Relaxed structures: BiNbO4

In BiNbO4 at 5 GPa, every Nb atom was replaced by V or Ta. Each began in the structure of BiNbO4, and the atoms and the lattice relaxed at 5 GPa within its symmetry.

BiNbO4 (I-4m2), at 5 GPa, relaxed in RPBE (VASP):
{"group": "I-4m2", "cell": {"a": 3.982, "c": 11.999}, "sites": [["Bi", "2d", 0, 0.5, 0.75], ["Nb", "2a", 0, 0, 0], ["O", "4e", 0, 0, 0.1672], ["O", "4f", 0, 0.5, 0.5224]]}

BiNbO4 (I-4m2), at 5 GPa, relaxed in TPSS (VASP):
{"group": "I-4m2", "cell": {"a": 4.021, "c": 11.646}, "sites": [["Bi", "2d", 0, 0.5, 0.75], ["Nb", "2a", 0, 0, 0], ["O", "4e", 0, 0, 0.1717], ["O", "4f", 0, 0.5, 0.5262]]}

BiNbO4 (I-4m2), at 5 GPa, relaxed in vdW-DF-C09 (SIESTA):
{"group": "I-4m2", "cell": {"a": 3.949, "c": 11.901}, "sites": [["Bi", "2d", 0, 0.5, 0.75], ["Nb", "2a", 0, 0, 0], ["O", "4e", 0, 0, 0.1666], ["O", "4f", 0, 0.5, 0.5242]]}

BiVO4 (I-4m2), at 5 GPa, relaxed in PBE (Quantum ESPRESSO):
{"group": "I-4m2", "cell": {"a": 3.741, "c": 12.103}, "sites": [["Bi", "2d", 0, 0.5, 0.75], ["O", "4e", 0, 0, 0.1579], ["O", "4f", 0, 0.5, 0.5137], ["V", "2a", 0, 0, 0]]}

BiVO4 (I-4m2), at 5 GPa, relaxed in TPSS (VASP):
{"group": "I-4m2", "cell": {"a": 3.797, "c": 11.689}, "sites": [["Bi", "2d", 0, 0.5, 0.75], ["O", "4e", 0, 0, 0.1611], ["O", "4f", 0, 0.5, 0.5174], ["V", "2a", 0, 0, 0]]}

BiVO4 (I-4m2), at 5 GPa, relaxed in vdW-DF-C09 (SIESTA):
{"group": "I-4m2", "cell": {"a": 3.697, "c": 12.281}, "sites": [["Bi", "2d", 0, 0.5, 0.75], ["O", "4e", 0, 0, 0.1545], ["O", "4f", 0, 0.5, 0.5134], ["V", "2a", 0, 0, 0]]}

BiTaO4 (I-4m2), at 5 GPa, relaxed in PBE (Quantum ESPRESSO):
{"group": "I-4m2", "cell": {"a": 3.966, "c": 11.916}, "sites": [["Bi", "2d", 0, 0.5, 0.75], ["O", "4e", 0, 0, 0.1676], ["O", "4f", 0, 0.5, 0.5222], ["Ta", "2a", 0, 0, 0]]}

BiTaO4 (I-4m2), at 5 GPa, relaxed in RPBE (VASP):
{"group": "I-4m2", "cell": {"a": 3.986, "c": 12.029}, "sites": [["Bi", "2d", 0, 0.5, 0.75], ["O", "4e", 0, 0, 0.1671], ["O", "4f", 0, 0.5, 0.5214], ["Ta", "2a", 0, 0, 0]]}

BiTaO4 (I-4m2), at 5 GPa, relaxed in TPSS (VASP):
{"group": "I-4m2", "cell": {"a": 3.978, "c": 11.785}, "sites": [["Bi", "2d", 0, 0.5, 0.75], ["O", "4e", 0, 0, 0.1687], ["O", "4f", 0, 0.5, 0.5235], ["Ta", "2a", 0, 0, 0]]}

BiTaO4 (I-4m2), at 5 GPa, relaxed in vdW-DF-C09 (SIESTA):
{"group": "I-4m2", "cell": {"a": 3.941, "c": 11.93}, "sites": [["Bi", "2d", 0, 0.5, 0.75], ["O", "4e", 0, 0, 0.1659], ["O", "4f", 0, 0.5, 0.5232], ["Ta", "2a", 0, 0, 0]]}
